Relaxed structures: Ge2Ga2Te5

Biaxial strain was applied to Ge2Ga2Te5 in the (0001) plane. Positive strain is tensile. Indices refer to the conventional cell of the ordered crystal (P-3m1). The atoms and the rest of the lattice relaxed, so that the only stress is the imposed one.

Ge2Ga2Te5 (P-3m1), -1.6% biaxial strain in the (0001) plane, relaxed in rev-vdW-DF2 (VASP):
{"group": "P-3m1", "cell": {"a": 4.065, "c": 16.792}, "sites": [["Ga", "2c", 0, 0, 0.3256], ["Ge", "2d", "1/3", "2/3", 0.8923], ["Te", "1a", 0, 0, 0], ["Te", "2d", "1/3", "2/3", 0.208], ["Te", "2d", "1/3", "2/3", 0.5914]]}

Ge2Ga2Te5 (P-3m1), -0.8% biaxial strain in the (0001) plane, relaxed in rev-vdW-DF2 (VASP):
{"group": "P-3m1", "cell": {"a": 4.098, "c": 16.657}, "sites": [["Ga", "2c", 0, 0, 0.3261], ["Ge", "2d", "1/3", "2/3", 0.8923], ["Te", "1a", 0, 0, 0], ["Te", "2d", "1/3", "2/3", 0.2079], ["Te", "2d", "1/3", "2/3", 0.591]]}

Ge2Ga2Te5 (P-3m1), +1.6% biaxial strain in the (0001) plane, other dimensions held, relaxed in rev-vdW-DF2 (VASP):
{"group": "P-3m1", "cell": {"a": 4.197, "c": 16.51}, "sites": [["Ga", "2c", 0, 0, 0.3255], ["Ge", "2d", "1/3", "2/3", 0.893], ["Te", "1a", 0, 0, 0], ["Te", "2d", "1/3", "2/3", 0.206], ["Te", "2d", "1/3", "2/3", 0.593]]}
